Relaxed structures: BiSbTe3

The Sb and Bi atoms of BiSbTe3 were arranged in different patterns on the sites that they share. All patterns used one cell of 10 atoms with 4 of these sites, and the atoms and the lattice relaxed.

BiSbTe3 (C2/m), C2/m order with 56% unlike pairs, relaxed in PBE+D3(BJ) (GPAW):
{"group": "C2/m", "cell": {"a": 20.156, "b": 4.319, "c": 7.492, "beta": 97.07}, "sites": [["Bi", "4i", 0.1528, 0.5, 0.05], ["Sb", "4i", 0.1483, 0, 0.5512], ["Te", "4i", 0.0636, 0, 0.8492], ["Te", "4i", 0.0652, 0.5, 0.3603], ["Te", "4i", 0.2488, 0.5, 0.7415]]}

BiSbTe3 (C2/m), C2/m order with 67% unlike pairs, relaxed in PBE+D3(BJ) (GPAW):
{"group": "C2/m", "cell": {"a": 20.164, "b": 4.32, "c": 7.496, "beta": 97.03}, "sites": [["Bi", "4i", 0.1, 0, 0.7001], ["Sb", "4i", 0.0986, 0.5, 0.1985], ["Te", "2a", 0, 0, 0], ["Te", "2d", 0, 0.5, 0.5], ["Te", "4i", 0.185, 0, 0.3858], ["Te", "4i", 0.1856, 0.5, 0.9043]]}

BiSbTe3 (Cm), relaxed in PBE+D3(BJ) (GPAW):
{"group": "Cm", "cell": {"a": 7.487, "b": 4.32, "c": 10.306, "beta": 104.05}, "sites": [["Bi", "2a", 0.3953, 0, 0.6912], ["Sb", "2a", 0.0959, 0.5, 0.2935], ["Te", "2a", 0.2067, 0, 0.1256], ["Te", "2a", 0.2878, 0.5, 0.8686], ["Te", "2a", 0.4936, 0.5, 0.4865]]}
